Relaxed structures: Si3N4

In Si3N4, one Si atom in 12 was replaced by Al, Ga or Bi. All runs used one cell of 28 atoms, in which the atoms and the lattice relaxed.

Ga substituting for Si in Si3N4 (I-43d), 1 in 12, spin-polarized, relaxed in PBEsol (VASP):
{"group": "P-4", "cell": {"a": 6.48, "c": 6.543}, "sites": [["Ga", "1b", 0, 0, 0.5], ["N", "4h", 0.0301, 0.7195, 0.0987], ["N", "4h", 0.0316, 0.7626, 0.6676], ["N", "4h", 0.221, 0.4656, 0.4073], ["N", "4h", 0.2854, 0.4651, 0.8466], ["Si", "1c", 0.5, 0.5, 0], ["Si", "2g", 0, 0.5, 0.2547], ["Si", "4h", 0.1244, 0.252, 0.879], ["Si", "4h", 0.249, 0.6177, 0.629]]}

Bi substituting for Si in Si3N4 (I-43d), 1 in 12, spin-polarized, relaxed in PBEsol (VASP):
{"group": "P-4", "cell": {"a": 6.548, "c": 6.667}, "sites": [["Bi", "1b", 0, 0, 0.5], ["N", "4h", 0.0309, 0.7206, 0.1066], ["N", "4h", 0.0351, 0.7337, 0.6895], ["N", "4h", 0.2228, 0.4589, 0.4099], ["N", "4h", 0.2919, 0.4589, 0.8501], ["Si", "1c", 0.5, 0.5, 0], ["Si", "2g", 0, 0.5, 0.2606], ["Si", "4h", 0.127, 0.2567, 0.8911], ["Si", "4h", 0.2536, 0.6033, 0.634]]}
